Relaxed structures: MgO2

Biaxial strain was applied to MgO2 in the (110) plane. Positive strain is tensile. The atoms and the rest of the lattice relaxed, so that the only stress is the imposed one.

MgO2 (Pa-3), relaxed in LDA (VASP):
{"group": "Pa-3", "cell": {"a": 4.777}, "sites": [["Mg", "4a", 0, 0, 0], ["O", "8c", 0.0891, 0.5891, 0.9109]]}

MgO2 (Pa-3), relaxed in LAK (VASP):
{"group": "Pa-3", "cell": {"a": 4.841}, "sites": [["Mg", "4a", 0, 0, 0], ["O", "8c", 0.0899, 0.5899, 0.9101]]}

MgO2 (Pa-3), relaxed in PBE (SIESTA):
{"group": "Pa-3", "cell": {"a": 4.915}, "sites": [["Mg", "4a", 0, 0, 0], ["O", "8c", 0.0888, 0.5888, 0.9112]]}

MgO2 (Pa-3), -0.5% biaxial strain in the (110) plane, relaxed in LDA (VASP):
{"group": "P2_1/c", "cell": {"a": 4.774, "b": 4.753, "c": 4.773, "beta": 90.49}, "sites": [["Mg", "2a", 0, 0, 0], ["Mg", "2d", 0.5, 0, 0.5], ["O", "4e", 0.0899, 0.0888, 0.5899], ["O", "4e", 0.4111, 0.5892, 0.5889]]}

MgO2 (Pa-3), -0.5% biaxial strain in the (110) plane, relaxed in PBE (SIESTA):
{"group": "P2_1/c", "cell": {"a": 4.911, "b": 4.891, "c": 4.911, "beta": 90.47}, "sites": [["Mg", "2a", 0, 0, 0], ["Mg", "2d", 0.5, 0, 0.5], ["O", "4e", 0.0895, 0.0885, 0.5895], ["O", "4e", 0.4115, 0.5889, 0.5885]]}

MgO2 (Pa-3), +0.5% biaxial strain in the (110) plane, relaxed in LDA (VASP):
{"group": "P2_1/c", "cell": {"a": 4.782, "b": 4.801, "c": 4.781, "beta": 90.47}, "sites": [["Mg", "2a", 0, 0, 0], ["Mg", "2d", 0.5, 0, 0.5], ["O", "4e", 0.0884, 0.5895, 0.9116], ["O", "4e", 0.4106, 0.089, 0.9106]]}

MgO2 (Pa-3), +0.5% biaxial strain in the (110) plane, relaxed in PBE (SIESTA):
{"group": "P2_1/c", "cell": {"a": 4.92, "b": 4.94, "c": 4.92, "beta": 90.46}, "sites": [["Mg", "2a", 0, 0, 0], ["Mg", "2d", 0.5, 0, 0.5], ["O", "4e", 0.0881, 0.5891, 0.9119], ["O", "4e", 0.4109, 0.0887, 0.9109]]}

MgO2 (Pa-3), +1% biaxial strain in the (110) plane, relaxed in LDA (VASP):
{"group": "P2_1/c", "cell": {"a": 4.786, "b": 4.825, "c": 4.785, "beta": 90.94}, "sites": [["Mg", "2a", 0, 0, 0], ["Mg", "2d", 0.5, 0, 0.5], ["O", "4e", 0.0877, 0.5897, 0.9123], ["O", "4e", 0.4103, 0.0889, 0.9103]]}

MgO2 (Pa-3), +1% biaxial strain in the (110) plane, relaxed in PBEsol (GPAW):
{"group": "P2_1/c", "cell": {"a": 4.856, "b": 4.895, "c": 4.856, "beta": 90.92}, "sites": [["Mg", "2a", 0, 0, 0], ["Mg", "2d", 0.5, 0, 0.5], ["O", "4e", 0.0869, 0.5888, 0.9131], ["O", "4e", 0.4111, 0.088, 0.9112]]}

MgO2 (Pa-3), +1% biaxial strain in the (110) plane, relaxed in LAK (VASP):
{"group": "P2_1/c", "cell": {"a": 4.851, "b": 4.889, "c": 4.851, "beta": 90.9}, "sites": [["Mg", "2a", 0, 0, 0], ["Mg", "2d", 0.5, 0, 0.5], ["O", "4e", 0.0887, 0.5902, 0.9115], ["O", "4e", 0.4096, 0.0896, 0.9097]]}

MgO2 (Pa-3), +1% biaxial strain in the (110) plane, relaxed in PBE (SIESTA):
{"group": "P2_1/c", "cell": {"a": 4.925, "b": 4.965, "c": 4.925, "beta": 90.92}, "sites": [["Mg", "2a", 0, 0, 0], ["Mg", "2d", 0.5, 0, 0.5], ["O", "4e", 0.0874, 0.5893, 0.9126], ["O", "4e", 0.4106, 0.0885, 0.9107]]}

MgO2 (Pa-3), +1% biaxial strain in the (110) plane, other dimensions held, relaxed in LDA (VASP):
{"group": "P2_1/c", "cell": {"a": 4.801, "b": 4.825, "c": 4.801, "beta": 90.57}, "sites": [["Mg", "2a", 0, 0, 0], ["Mg", "2d", 0.5, 0, 0.5], ["O", "4e", 0.0881, 0.5893, 0.9119], ["O", "4e", 0.4107, 0.0888, 0.9107]]}

MgO2 (Pa-3), +1% biaxial strain in the (110) plane, other dimensions held, relaxed in PBE (SIESTA):
{"group": "P2_1/c", "cell": {"a": 4.94, "b": 4.965, "c": 4.94, "beta": 90.57}, "sites": [["Mg", "2a", 0, 0, 0], ["Mg", "2d", 0.5, 0, 0.5], ["O", "4e", 0.0878, 0.5889, 0.9123], ["O", "4e", 0.411, 0.0884, 0.9111]]}
